Relaxed structures from a DFT study of Ge on Al's site in AlF3 (R-3c)

They can include metastable forms and reference structures, such as a clean host or a free molecule. Learned potentials proposed many of the starting structures, and made any amorphous part.

A periodic cell (Al15F48Ge, charge +1), relaxed in r2SCAN:
64
Lattice="-4.884 -8.4593 0 -9.768 0 0 -4.884 -2.8198 -8.323" pbc="T T T"
F -14.244 -9.876 -7.283
F -9.274 -9.894 -7.287
F -16.079 -8.102 -7.282
F -11.171 -8.145 -7.31
F -13.624 -7.403 -7.282
F -8.757 -7.392 -7.274
F -11.79 -5.641 -7.268
F -6.895 -5.604 -7.311
F -13.696 -3.939 -7.289
F -8.755 -3.886 -7.268
F -11.228 -3.167 -7.303
F -6.331 -3.084 -7.291
Al -14.65 -8.46 -6.242
Al -9.778 -8.412 -6.209
Al -7.357 -4.265 -6.21
Al -12.161 -4.241 -6.209
F -15.672 -9.521 -5.203
F -10.771 -9.535 -5.221
F -13.218 -8.813 -5.204
F -8.351 -8.789 -5.193
F -15.058 -7.044 -5.202
F -10.241 -7.027 -5.198
F -8.325 -5.358 -5.197
F -13.204 -5.291 -5.196
F -5.885 -4.566 -5.23
F -10.731 -4.534 -5.197
F -12.636 -2.815 -5.229
F -7.742 -2.84 -5.193
Al -17.091 -9.869 -4.163
Al -14.65 -5.64 -4.163
Al -9.766 -5.64 -4.162
Al -7.324 -1.41 -4.163
F -6.895 -8.464 -3.097
F -11.788 -8.44 -3.133
F -13.647 -6.712 -3.095
F -8.802 -6.745 -3.126
F -6.329 -5.987 -3.128
F -11.208 -5.921 -3.127
F -9.293 -4.252 -3.126
F -4.473 -4.236 -3.124
F -11.181 -2.49 -3.133
F -6.312 -2.466 -3.123
F -3.859 -1.759 -3.123
F -8.761 -1.745 -3.105
Al -12.175 -7.016 -2.115
Al -7.37 -7.038 -2.116
Al -9.754 -2.865 -2.115
Al -4.882 -2.819 -2.083
F -10.776 -7.393 -1.058
F -7.742 -5.638 -1.057
F -10.775 -3.887 -1.053
F -13.201 -8.195 -1.035
F -8.303 -8.112 -1.022
F -5.835 -7.34 -1.037
F -12.637 -5.675 -1.015
F -5.907 -3.877 -1.044
F -3.452 -3.178 -1.045
F -8.361 -3.135 -1.016
F -10.257 -1.384 -1.038
F -5.287 -1.403 -1.043
Al -12.208 -4.23 -0.001
Al -7.323 -4.229 -0.001
Ge -9.765 0 -0.002
Al -4.882 0 -0.001

A periodic cell (Al15F48Ge, charge -1), relaxed in r2SCAN:
64
Lattice="-4.884 -8.4593 0 -9.768 0 0 -4.884 -2.8198 -8.323" pbc="T T T"
F -14.248 -9.881 -7.261
F -16.082 -8.095 -7.261
F -11.171 -8.146 -7.317
F -13.622 -7.399 -7.265
F -6.891 -5.601 -7.32
F -11.23 -3.171 -7.312
F -8.747 -7.269 -7.235
F -11.685 -5.706 -7.235
F -8.861 -3.943 -7.239
F -9.04 -9.689 -7.137
F -13.638 -4.253 -7.13
F -6.628 -2.976 -7.133
Al -14.649 -8.458 -6.244
Al -9.743 -8.414 -6.214
Al -12.181 -4.273 -6.213
Al -7.372 -4.231 -6.215
F -10.781 -9.551 -5.235
F -15.681 -9.498 -5.211
F -13.231 -8.834 -5.213
F -15.032 -7.043 -5.212
F -10.25 -7.023 -5.201
F -8.324 -5.368 -5.205
F -5.863 -4.563 -5.245
F -10.72 -4.528 -5.202
F -12.647 -2.797 -5.246
F -8.353 -8.691 -5.056
F -7.828 -2.894 -5.051
F -13.106 -5.336 -5.044
Al -17.091 -9.868 -4.162
Al -14.648 -5.64 -4.161
Al -9.765 -5.64 -4.166
Al -7.325 -1.41 -4.159
F -11.7 -8.383 -3.276
F -6.425 -5.94 -3.281
F -11.179 -2.599 -3.282
F -6.883 -8.478 -3.079
F -8.811 -6.753 -3.13
F -13.665 -6.716 -3.075
F -11.205 -5.909 -3.126
F -9.28 -4.257 -3.13
F -4.498 -4.236 -3.109
F -6.301 -2.443 -3.107
F -3.846 -1.781 -3.11
F -8.756 -1.728 -3.084
Al -12.148 -7.048 -2.11
Al -7.353 -6.998 -2.114
Al -9.799 -2.873 -2.114
Al -4.882 -2.819 -2.076
F -12.867 -8.307 -1.183
F -5.902 -6.994 -1.187
F -10.536 -1.623 -1.19
F -10.653 -7.325 -1.089
F -7.86 -5.563 -1.095
F -10.785 -4.035 -1.098
F -5.916 -3.876 -1.059
F -3.45 -3.19 -1.06
F -5.278 -1.394 -1.061
F -8.293 -8.103 -1.011
F -12.64 -5.687 -1.002
F -8.372 -3.127 -1.006
Ge -14.651 -8.464 -0.019
Al -9.762 -8.457 -0.001
Al -12.206 -4.233 -0.001
Al -7.328 -4.227 -0.002

A periodic cell (Al15F48Ge, atomic moments summing to 0.9 μB), relaxed in r2SCAN:
64
Lattice="-4.884 -8.4593 0 -9.768 0 0 -4.884 -2.8198 -8.323" pbc="T T T"
Ge -4.882 -2.82 -8.318
F -14.248 -9.879 -7.273
F -16.081 -8.099 -7.273
F -11.171 -8.148 -7.317
F -13.623 -7.401 -7.275
F -6.891 -5.601 -7.318
F -11.235 -3.17 -7.318
F -9.156 -9.788 -7.205
F -8.749 -7.329 -7.249
F -11.739 -5.676 -7.248
F -13.665 -4.095 -7.204
F -8.81 -3.913 -7.249
F -6.478 -3.035 -7.204
Al -14.65 -8.459 -6.244
Al -9.761 -8.419 -6.215
Al -12.176 -4.254 -6.215
Al -7.36 -4.246 -6.215
F -15.676 -9.51 -5.207
F -10.784 -9.546 -5.236
F -13.225 -8.822 -5.208
F -15.048 -7.044 -5.209
F -10.249 -7.027 -5.201
F -8.322 -5.365 -5.201
F -5.873 -4.567 -5.235
F -10.726 -4.527 -5.201
F -12.64 -2.804 -5.237
F -8.351 -8.736 -5.126
F -13.156 -5.316 -5.125
F -7.791 -2.866 -5.125
Al -14.65 -5.64 -4.163
Al -9.766 -5.64 -4.163
Al -12.208 -1.41 -4.163
Al -7.324 -1.41 -4.163
F -11.742 -8.413 -3.2
F -6.376 -5.965 -3.201
F -11.18 -2.542 -3.201
F -6.891 -8.475 -3.089
F -8.806 -6.752 -3.126
F -13.659 -6.713 -3.09
F -11.209 -5.914 -3.125
F -9.282 -4.252 -3.126
F -4.484 -4.236 -3.116
F -6.306 -2.457 -3.117
F -3.855 -1.769 -3.119
F -8.748 -1.732 -3.09
Al -12.171 -7.033 -2.11
Al -7.357 -7.025 -2.111
Al -9.77 -2.861 -2.111
Al -4.881 -2.82 -2.082
F -13.054 -8.243 -1.121
F -10.721 -7.365 -1.075
F -5.868 -7.186 -1.121
F -7.793 -5.603 -1.077
F -10.782 -3.95 -1.076
F -5.908 -3.879 -1.051
F -3.45 -3.179 -1.052
F -10.376 -1.492 -1.121
F -5.284 -1.4 -1.052
F -8.296 -8.109 -1.007
F -12.64 -5.678 -1.007
F -8.361 -3.131 -1.008
Al -12.208 -4.229 -0.001
Al -7.324 -4.23 -0.001
Al -4.882 0 -0.001

A periodic cell (Al37F114Ge, charge +1), relaxed in r2SCAN:
152
Lattice="0 0 -12.4844 7.326 9.8692 4.1615 12.21 -1.4099 -4.1615" pbc="T T T"
F 12.701 -0.019 -15.605
Al 12.196 1.464 -14.523
F 6.309 0.339 -13.53
F 11.2 0.338 -13.546
F 8.757 1.057 -13.529
F 13.625 1.066 -13.526
F 11.766 2.845 -13.508
Al 4.886 -0.002 -12.485
Al 9.763 0.001 -12.478
Al 12.209 4.253 -12.463
F 3.422 -0.348 -11.456
F 10.194 1.413 -11.452
F 8.335 3.148 -11.455
F 5.894 3.886 -11.456
F 10.782 -1.063 -11.448
F 8.333 -0.349 -11.449
F 5.287 1.405 -11.447
F 3.444 3.158 -11.446
F 13.219 3.166 -11.439
F 10.777 3.902 -11.43
F 15.666 3.904 -11.438
F 12.636 5.652 -11.43
F 15.679 7.396 -11.438
F 18.086 8.189 -11.445
Al 4.877 2.825 -10.411
Al 9.763 2.822 -10.406
Al 14.652 2.825 -10.4
Al 17.055 7.011 -10.362
Al 12.211 7.057 -10.395
F 2.017 0.002 -9.385
F 6.894 0.005 -9.377
F 11.796 0 -9.358
F 13.646 1.747 -9.354
F 3.862 1.757 -9.367
F 8.751 1.752 -9.367
F 6.306 2.49 -9.376
F 11.19 2.478 -9.359
F 4.464 4.236 -9.369
F 9.336 4.24 -9.369
F 14.22 4.225 -9.352
F 6.319 5.997 -9.369
F 11.187 5.994 -9.359
F 8.736 6.732 -9.352
F 13.639 6.708 -9.352
F 16.685 8.448 -9.366
F 11.783 8.465 -9.36
F 16.074 5.949 -9.346
Al 2.445 1.414 -8.317
Al 7.305 1.421 -8.343
Al 12.208 1.414 -8.328
Al 4.881 5.639 -8.324
Al 9.767 5.637 -8.322
Al 14.633 5.628 -8.302
F 3.452 0.334 -7.291
F 8.304 0.332 -7.299
F 13.218 0.339 -7.26
F 1.014 1.064 -7.286
F 5.884 1.077 -7.293
F 10.774 1.054 -7.28
F 2.857 2.827 -7.286
F 7.744 2.821 -7.294
F 12.62 2.814 -7.278
F 5.9 4.588 -7.286
F 10.774 4.575 -7.276
F 15.652 4.563 -7.269
F 8.338 5.307 -7.285
F 13.207 5.298 -7.269
F 15.069 7.045 -7.278
F 5.313 7.08 -7.294
F 10.175 7.061 -7.276
F 8.284 8.748 -7.283
F 13.207 8.796 -7.276
Al 9.715 0.015 -6.284
Al 7.333 4.233 -6.25
Al 0 0 -6.242
Al 4.888 0.003 -6.245
Al 12.203 4.227 -6.234
Al 9.821 8.445 -6.2
Al 14.648 8.457 -6.239
F 6.33 -0.336 -5.208
F 11.251 -0.288 -5.201
F 4.467 1.415 -5.207
F 9.361 1.399 -5.208
F 14.223 1.38 -5.19
F 6.329 3.162 -5.215
F 11.198 3.152 -5.199
F 3.884 3.897 -5.215
F 8.762 3.885 -5.207
F 13.636 3.872 -5.198
F 6.915 5.645 -5.206
F 11.791 5.639 -5.19
F 16.679 5.633 -5.198
F 8.762 7.406 -5.204
F 13.652 7.383 -5.191
F 18.522 7.396 -5.198
F 6.318 8.121 -5.225
F 11.232 8.127 -5.185
F 16.084 8.125 -5.193
Al 4.904 2.832 -4.182
Al 9.769 2.822 -4.162
Al 14.655 2.821 -4.16
Al 7.328 7.045 -4.156
Al 17.091 7.046 -4.167
Al 12.231 7.039 -4.141
F 2.851 0.012 -3.119
F 7.753 -0.006 -3.124
F 10.8 1.727 -3.132
F 5.897 1.751 -3.133
F 3.462 2.511 -3.138
F 8.35 2.466 -3.125
F 13.217 2.463 -3.115
F 5.316 4.235 -3.132
F 10.2 4.219 -3.115
F 15.072 4.223 -3.115
F 8.346 5.982 -3.125
F 13.23 5.97 -3.108
F 5.889 6.712 -3.13
F 10.785 6.708 -3.117
F 15.673 6.703 -3.117
F 7.739 8.46 -3.126
F 12.642 8.454 -3.108
F 17.519 8.458 -3.099
Al 2.481 1.448 -2.122
Al 7.325 1.402 -2.089
Al 4.884 5.635 -2.084
Al 9.773 5.637 -2.078
Al 14.659 5.635 -2.073
F 6.9 2.808 -1.054
F 8.759 4.558 -1.054
F 1.45 0.271 -1.039
F 3.857 1.064 -1.046
F 3.87 4.556 -1.046
F 13.642 4.573 -1.029
F 6.317 5.293 -1.045
F 11.201 5.312 -1.029
F 16.091 5.301 -1.038
F 9.343 7.047 -1.032
F 14.249 7.054 -1.037
F 11.203 8.809 -1.035
F 16.114 8.807 -1.028
F 8.754 9.523 -1.037
Ge 0 0 0
Al 7.327 4.207 -0.021
Al 9.773 8.459 -0.006
Al 14.65 8.461 0.001
F 7.77 5.615 1.024
F 5.911 7.393 1.042
F 10.779 7.402 1.045
F 13.226 8.121 1.046
F 8.336 8.121 1.062
Al 7.34 6.996 2.039
F 6.835 8.479 3.121

A periodic cell (Al37F114Ge, charge -1), relaxed in r2SCAN:
152
Lattice="0 0 -12.4844 7.326 9.8692 4.1615 12.21 -1.4099 -4.1615" pbc="T T T"
F 12.918 0.172 -15.441
Al 12.239 1.459 -14.521
F 6.34 0.322 -13.502
F 11.19 0.354 -13.517
F 8.755 1.052 -13.523
F 11.751 2.852 -13.504
F 13.638 1.185 -13.376
Al 4.869 0.011 -12.485
Al 9.762 -0.006 -12.476
Al 12.212 4.247 -12.474
F 3.437 -0.362 -11.452
F 10.785 -1.052 -11.434
F 8.333 -0.306 -11.399
F 5.29 1.408 -11.425
F 10.184 1.42 -11.444
F 8.333 3.145 -11.447
F 3.44 3.17 -11.433
F 13.228 3.175 -11.44
F 5.89 3.883 -11.447
F 10.771 3.916 -11.442
F 15.669 3.894 -11.442
F 12.636 5.655 -11.443
F 15.556 7.329 -11.396
F 17.809 8.286 -11.277
Al 4.867 2.829 -10.399
Al 9.771 2.829 -10.404
Al 14.662 2.822 -10.402
Al 12.211 7.069 -10.407
Al 17.037 7.051 -10.36
F 2.038 0.001 -9.356
F 6.876 0.008 -9.366
F 11.809 0.003 -9.372
F 3.859 1.76 -9.362
F 8.747 1.765 -9.365
F 13.65 1.759 -9.359
F 6.303 2.493 -9.362
F 11.23 2.5 -9.408
F 9.347 4.238 -9.366
F 14.218 4.226 -9.36
F 6.315 5.838 -9.416
F 11.188 5.996 -9.381
F 8.726 6.713 -9.353
F 13.634 6.709 -9.359
F 11.793 8.476 -9.374
F 4.435 4.217 -9.341
F 16.075 5.931 -9.343
F 16.574 8.397 -9.211
Al 2.44 1.417 -8.315
Al 7.311 1.42 -8.333
Al 12.203 1.41 -8.328
Al 4.902 5.647 -8.324
Al 14.636 5.632 -8.313
Al 9.767 5.659 -8.323
F 10.671 1.126 -7.439
F 3.463 0.339 -7.282
F 8.287 0.321 -7.305
F 13.227 0.352 -7.284
F 1.022 1.056 -7.273
F 5.884 1.079 -7.286
F 7.744 2.825 -7.285
F 12.613 2.812 -7.28
F 10.776 4.546 -7.303
F 15.643 4.549 -7.281
F 5.9 4.582 -7.263
F 8.35 5.303 -7.273
F 13.204 5.295 -7.282
F 15.056 7.047 -7.278
F 5.295 7.073 -7.291
F 13.213 8.802 -7.28
F 2.895 2.805 -7.239
F 10.296 6.987 -7.235
F 8.341 8.459 -7.114
Al 9.737 0.057 -6.287
Al 0 0 -6.242
Al 4.89 -0.007 -6.242
Al 7.342 4.238 -6.238
Al 12.193 4.221 -6.245
Al 9.797 8.409 -6.197
Al 14.645 8.466 -6.241
F 11.186 0.029 -5.36
F 9.227 1.48 -5.253
F 6.323 -0.344 -5.203
F 4.481 1.412 -5.204
F 14.244 1.382 -5.192
F 6.333 3.163 -5.2
F 11.182 3.156 -5.212
F 3.895 3.91 -5.205
F 8.76 3.92 -5.179
F 13.633 3.873 -5.218
F 6.921 5.647 -5.202
F 11.793 5.634 -5.197
F 16.639 5.656 -5.248
F 13.652 7.38 -5.197
F 18.514 7.405 -5.211
F 6.309 8.104 -5.195
F 11.248 8.136 -5.181
F 16.072 8.122 -5.198
F 8.863 7.333 -5.049
Al 4.901 2.828 -4.171
Al 9.765 2.802 -4.161
Al 14.635 2.809 -4.161
Al 7.335 7.048 -4.154
Al 12.224 7.039 -4.151
Al 17.098 7.043 -4.168
F 2.964 0.065 -3.278
F 7.745 -0.014 -3.111
F 5.901 1.749 -3.123
F 10.803 1.748 -3.128
F 3.46 2.532 -3.143
F 8.344 2.468 -3.101
F 13.22 2.602 -3.073
F 5.319 4.234 -3.123
F 10.19 4.222 -3.118
F 15.095 4.239 -3.141
F 8.307 5.959 -3.076
F 13.233 5.968 -3.12
F 5.888 6.7 -3.122
F 10.789 6.695 -3.117
F 15.68 6.697 -3.12
F 7.729 8.456 -3.111
F 12.659 8.452 -3.118
F 17.502 8.459 -3.123
Al 2.506 1.408 -2.124
Al 7.325 1.391 -2.076
Al 4.875 5.638 -2.081
Al 9.765 5.63 -2.079
Al 14.67 5.629 -2.083
F 1.759 0.167 -1.197
F 3.994 1.139 -1.092
F 16.098 5.286 -1.052
F 14.251 7.051 -1.057
F 11.201 8.763 -1.085
F 6.898 2.803 -1.038
F 8.764 4.541 -1.043
F 3.866 4.566 -1.042
F 13.646 4.577 -1.036
F 6.308 5.283 -1.043
F 11.203 5.313 -1.036
F 9.35 7.038 -1.037
F 16.102 8.825 -1.031
F 8.75 9.51 -1.049
Al 7.324 4.211 -0.009
Al 9.771 8.465 -0.005
Al 14.67 8.451 0.001
F 5.899 7.266 0.881
F 7.789 5.605 1.018
F 10.781 7.409 1.041
F 8.343 8.107 1.039
F 13.202 8.134 1.02
Al 7.291 6.993 2.036
F 6.586 8.261 2.96
Ge 7.325 9.867 4.15

A periodic cell (Al37F114Ge, atomic moments summing to 0.9 μB), relaxed in r2SCAN:
152
Lattice="0 0 -12.4844 7.326 9.8692 4.1615 12.21 -1.4099 -4.1615" pbc="T T T"
F 12.788 0.083 -15.521
Al 12.217 1.458 -14.524
F 6.324 0.332 -13.518
F 11.192 0.35 -13.525
F 8.755 1.058 -13.523
F 13.635 1.125 -13.452
F 11.761 2.846 -13.506
Al 4.881 0.004 -12.484
Al 9.761 -0.001 -12.474
Al 12.21 4.248 -12.471
F 3.436 -0.355 -11.452
F 8.335 3.149 -11.451
F 5.893 3.883 -11.451
F 10.783 -1.061 -11.441
F 8.332 -0.327 -11.423
F 5.289 1.407 -11.435
F 10.189 1.415 -11.445
F 3.443 3.163 -11.439
F 13.225 3.171 -11.441
F 10.775 3.906 -11.438
F 15.666 3.897 -11.441
F 12.636 5.651 -11.438
F 15.616 7.363 -11.417
F 17.954 8.214 -11.359
Al 4.874 2.825 -10.403
Al 9.767 2.825 -10.406
Al 14.657 2.823 -10.401
Al 17.049 7.031 -10.362
Al 12.21 7.06 -10.403
F 2.032 0.001 -9.363
F 6.889 0.005 -9.369
F 11.798 0.001 -9.367
F 3.865 1.757 -9.361
F 8.75 1.759 -9.366
F 13.646 1.752 -9.362
F 6.307 2.489 -9.368
F 11.209 2.491 -9.384
F 4.451 4.226 -9.356
F 9.342 4.237 -9.366
F 14.221 4.225 -9.357
F 6.315 5.926 -9.391
F 11.189 5.992 -9.371
F 8.737 6.716 -9.356
F 13.636 6.707 -9.356
F 11.787 8.469 -9.367
F 16.074 5.943 -9.344
F 16.627 8.426 -9.291
Al 2.444 1.416 -8.312
Al 7.31 1.419 -8.336
Al 12.206 1.415 -8.334
Al 4.888 5.64 -8.323
Al 9.77 5.644 -8.322
Al 14.636 5.63 -8.309
F 10.727 1.092 -7.355
F 3.456 0.337 -7.283
F 8.299 0.329 -7.301
F 13.225 0.351 -7.282
F 1.016 1.062 -7.278
F 5.885 1.076 -7.289
F 2.877 2.817 -7.261
F 7.742 2.823 -7.289
F 12.62 2.816 -7.283
F 5.899 4.585 -7.274
F 10.776 4.558 -7.289
F 15.649 4.559 -7.276
F 8.343 5.305 -7.278
F 13.207 5.298 -7.277
F 10.235 7.022 -7.255
F 15.061 7.047 -7.279
F 5.3 7.07 -7.29
F 13.212 8.799 -7.279
F 8.329 8.622 -7.198
Al 9.73 0.031 -6.283
Al 0 0 -6.242
Al 4.889 -0.002 -6.245
Al 7.335 4.234 -6.243
Al 12.201 4.225 -6.242
Al 9.805 8.429 -6.201
Al 14.647 8.461 -6.239
F 11.206 -0.161 -5.286
F 6.324 -0.34 -5.205
F 4.475 1.412 -5.205
F 9.3 1.438 -5.229
F 14.236 1.389 -5.194
F 6.329 3.161 -5.207
F 11.192 3.154 -5.206
F 3.886 3.9 -5.209
F 8.76 3.902 -5.195
F 13.636 3.874 -5.21
F 6.915 5.643 -5.201
F 11.793 5.636 -5.195
F 16.659 5.642 -5.223
F 13.65 7.384 -5.195
F 18.52 7.397 -5.206
F 6.311 8.108 -5.202
F 11.236 8.13 -5.184
F 16.08 8.122 -5.201
F 8.809 7.367 -5.129
Al 4.9 2.829 -4.175
Al 9.766 2.816 -4.162
Al 14.647 2.819 -4.161
Al 7.33 7.044 -4.151
Al 17.092 7.043 -4.172
Al 12.226 7.04 -4.148
F 2.908 0.033 -3.194
F 7.749 -0.01 -3.117
F 10.799 1.744 -3.129
F 5.9 1.752 -3.128
F 3.462 2.517 -3.14
F 8.346 2.467 -3.113
F 13.221 2.533 -3.094
F 5.315 4.234 -3.128
F 10.194 4.223 -3.118
F 15.085 4.233 -3.128
F 8.327 5.969 -3.1
F 13.229 5.97 -3.116
F 5.89 6.707 -3.123
F 10.786 6.7 -3.118
F 15.671 6.702 -3.123
F 7.738 8.458 -3.117
F 12.647 8.454 -3.115
F 17.504 8.458 -3.121
Al 2.487 1.428 -2.122
Al 7.325 1.399 -2.081
Al 4.879 5.636 -2.083
Al 9.769 5.634 -2.078
Al 14.661 5.634 -2.081
F 1.582 0.245 -1.125
F 3.921 1.096 -1.068
F 11.204 8.786 -1.062
F 6.9 2.808 -1.047
F 3.87 4.562 -1.043
F 8.761 4.554 -1.047
F 13.643 4.576 -1.034
F 6.311 5.288 -1.043
F 11.201 5.31 -1.033
F 16.093 5.296 -1.045
F 9.347 7.044 -1.039
F 14.247 7.052 -1.049
F 16.1 8.814 -1.033
F 8.753 9.521 -1.043
Ge 0 0 0
Al 7.326 4.211 -0.014
Al 9.775 8.46 -0.011
Al 14.655 8.456 0
F 7.775 5.612 1.022
F 5.901 7.334 0.968
F 10.781 7.401 1.039
F 8.344 8.11 1.041
F 13.212 8.127 1.034
Al 7.318 7.001 2.04
F 6.747 8.376 3.037

A periodic cell (Al15F48Ge, charge +1), relaxed in HSE06:
64
Lattice="-4.884 -8.4593 0 -9.768 0 0 -4.884 -2.8198 -8.323" pbc="T T T"
F -14.262 -9.876 -7.283
F -9.293 -9.9 -7.291
F -16.071 -8.086 -7.281
F -11.166 -8.132 -7.307
F -13.618 -7.415 -7.283
F -8.746 -7.405 -7.267
F -11.805 -5.64 -7.268
F -6.91 -5.606 -7.308
F -13.692 -3.921 -7.293
F -8.747 -3.874 -7.267
F -11.225 -3.183 -7.31
F -6.315 -3.101 -7.294
Al -14.649 -8.46 -6.242
Al -9.779 -8.414 -6.209
Al -7.357 -4.264 -6.209
Al -12.161 -4.24 -6.209
F -15.678 -9.507 -5.2
F -10.783 -9.524 -5.227
F -13.226 -8.827 -5.202
F -8.357 -8.801 -5.195
F -15.042 -7.044 -5.2
F -10.228 -7.027 -5.199
F -13.208 -5.276 -5.193
F -8.331 -5.346 -5.197
F -5.892 -4.579 -5.229
F -10.736 -4.544 -5.198
F -12.623 -2.815 -5.229
F -7.728 -2.838 -5.195
Al -14.649 -5.639 -4.162
Al -9.766 -5.639 -4.162
Al -12.208 -1.41 -4.163
Al -7.324 -1.41 -4.163
F -6.909 -8.463 -3.098
F -11.804 -8.441 -3.13
F -13.641 -6.702 -3.096
F -8.795 -6.735 -3.128
F -6.324 -6.004 -3.133
F -11.201 -5.934 -3.129
F -9.302 -4.253 -3.127
F -4.49 -4.235 -3.125
F -11.174 -2.477 -3.13
F -6.305 -2.452 -3.123
F -8.749 -1.755 -3.098
F -3.854 -1.771 -3.125
Al -12.175 -7.014 -2.116
Al -7.371 -7.038 -2.116
Al -9.752 -2.867 -2.117
Al -4.882 -2.82 -2.084
F -10.785 -7.406 -1.058
F -7.727 -5.639 -1.058
F -10.785 -3.873 -1.057
F -13.216 -8.178 -1.032
F -8.306 -8.097 -1.016
F -5.84 -7.358 -1.033
F -12.623 -5.673 -1.017
F -5.914 -3.863 -1.042
F -3.461 -3.192 -1.044
F -8.365 -3.146 -1.018
F -10.238 -1.38 -1.035
F -5.27 -1.403 -1.042
Ge -14.65 -8.459 -0.001
Al -12.208 -4.23 -0.001
Al -7.324 -4.23 -0.001
Al -4.881 0 -0.001

A periodic cell (Al15F48Ge, net moment 1 μB), relaxed in HSE06:
64
Lattice="-4.884 -8.4593 0 -9.768 0 0 -4.884 -2.8198 -8.323" pbc="T T T"
F -14.261 -9.879 -7.274
F -16.074 -8.088 -7.274
F -11.164 -8.135 -7.316
F -13.617 -7.414 -7.276
F -6.906 -5.603 -7.316
F -11.229 -3.183 -7.318
F -9.186 -9.792 -7.207
F -8.742 -7.34 -7.249
F -11.752 -5.678 -7.247
F -13.653 -4.067 -7.206
F -8.806 -3.902 -7.248
F -6.461 -3.06 -7.207
Al -14.65 -8.459 -6.244
Al -9.759 -8.42 -6.216
Al -12.177 -4.255 -6.216
Al -7.361 -4.243 -6.216
F -15.683 -9.498 -5.207
F -10.79 -9.533 -5.235
F -13.232 -8.835 -5.208
F -15.032 -7.043 -5.209
F -10.232 -7.028 -5.2
F -8.329 -5.349 -5.199
F -5.88 -4.579 -5.236
F -10.735 -4.541 -5.2
F -12.625 -2.804 -5.237
F -8.357 -8.75 -5.126
F -13.163 -5.304 -5.124
F -7.777 -2.864 -5.125
Al -14.65 -5.64 -4.162
Al -9.766 -5.64 -4.162
Al -12.207 -1.41 -4.162
Al -7.324 -1.409 -4.162
F -11.753 -8.415 -3.2
F -6.37 -5.974 -3.201
F -11.175 -2.532 -3.2
F -6.907 -8.475 -3.089
F -13.65 -6.699 -3.09
F -8.796 -6.739 -3.124
F -11.203 -5.931 -3.125
F -9.3 -4.25 -3.124
F -4.5 -4.235 -3.117
F -6.298 -2.444 -3.118
F -3.849 -1.782 -3.12
F -8.742 -1.746 -3.091
Al -12.172 -7.037 -2.108
Al -7.352 -7.025 -2.108
Al -9.773 -2.857 -2.108
Al -4.882 -2.82 -2.082
F -13.069 -8.22 -1.117
F -10.725 -7.377 -1.078
F -5.879 -7.211 -1.118
F -7.781 -5.601 -1.078
F -10.79 -3.94 -1.077
F -3.458 -3.192 -1.052
F -10.348 -1.488 -1.118
F -5.27 -1.4 -1.052
F -8.304 -8.097 -1.008
F -12.625 -5.676 -1.009
F -5.915 -3.865 -1.05
F -8.367 -3.144 -1.009
Ge -14.65 -8.46 -0.005
Al -12.207 -4.23 -0.002
Al -7.324 -4.23 -0.002
Al -4.882 0 -0.001

A periodic cell (Al15F48Ge, charge -1), relaxed in HSE06:
64
Lattice="-4.884 -8.4593 0 -9.768 0 0 -4.884 -2.8198 -8.323" pbc="T T T"
F -14.259 -9.882 -7.262
F -16.077 -8.085 -7.261
F -11.163 -8.138 -7.321
F -13.614 -7.411 -7.264
F -6.904 -5.598 -7.324
F -11.232 -3.184 -7.325
F -8.742 -7.275 -7.235
F -11.695 -5.71 -7.235
F -8.861 -3.935 -7.236
F -9.059 -9.695 -7.137
F -13.633 -4.234 -7.13
F -6.613 -2.992 -7.133
Al -14.649 -8.46 -6.246
Al -9.741 -8.418 -6.216
Al -12.183 -4.273 -6.214
Al -7.373 -4.228 -6.215
F -12.635 -2.794 -5.251
F -15.689 -9.484 -5.211
F -10.794 -9.546 -5.247
F -13.239 -8.848 -5.214
F -15.014 -7.044 -5.213
F -10.239 -7.024 -5.204
F -8.328 -5.358 -5.204
F -5.867 -4.578 -5.249
F -10.726 -4.537 -5.204
F -8.36 -8.698 -5.051
F -13.114 -5.326 -5.046
F -7.818 -2.894 -5.047
Al -14.648 -5.64 -4.16
Al -9.765 -5.64 -4.166
Al -12.208 -1.41 -4.162
Al -7.325 -1.41 -4.16
F -11.71 -8.383 -3.28
F -6.419 -5.951 -3.282
F -11.172 -2.589 -3.285
F -6.896 -8.481 -3.074
F -13.662 -6.706 -3.072
F -8.804 -6.744 -3.128
F -11.202 -5.921 -3.127
F -9.288 -4.257 -3.128
F -4.517 -4.236 -3.108
F -6.294 -2.429 -3.106
F -3.841 -1.793 -3.111
F -8.743 -1.732 -3.073
Al -12.149 -7.051 -2.11
Al -7.35 -6.997 -2.111
Al -9.799 -2.871 -2.113
Al -4.882 -2.819 -2.076
F -12.884 -8.293 -1.183
F -5.906 -7.016 -1.187
F -10.51 -1.614 -1.189
F -10.653 -7.334 -1.094
F -7.852 -5.56 -1.096
F -10.79 -4.025 -1.094
F -5.924 -3.862 -1.059
F -3.456 -3.199 -1.06
F -5.265 -1.393 -1.061
F -8.29 -8.092 -0.999
F -12.629 -5.69 -0.999
F -8.379 -3.134 -1
Ge -14.651 -8.461 -0.015
Al -9.762 -8.456 -0.002
Al -12.207 -4.234 -0.001
Al -7.328 -4.228 -0.002
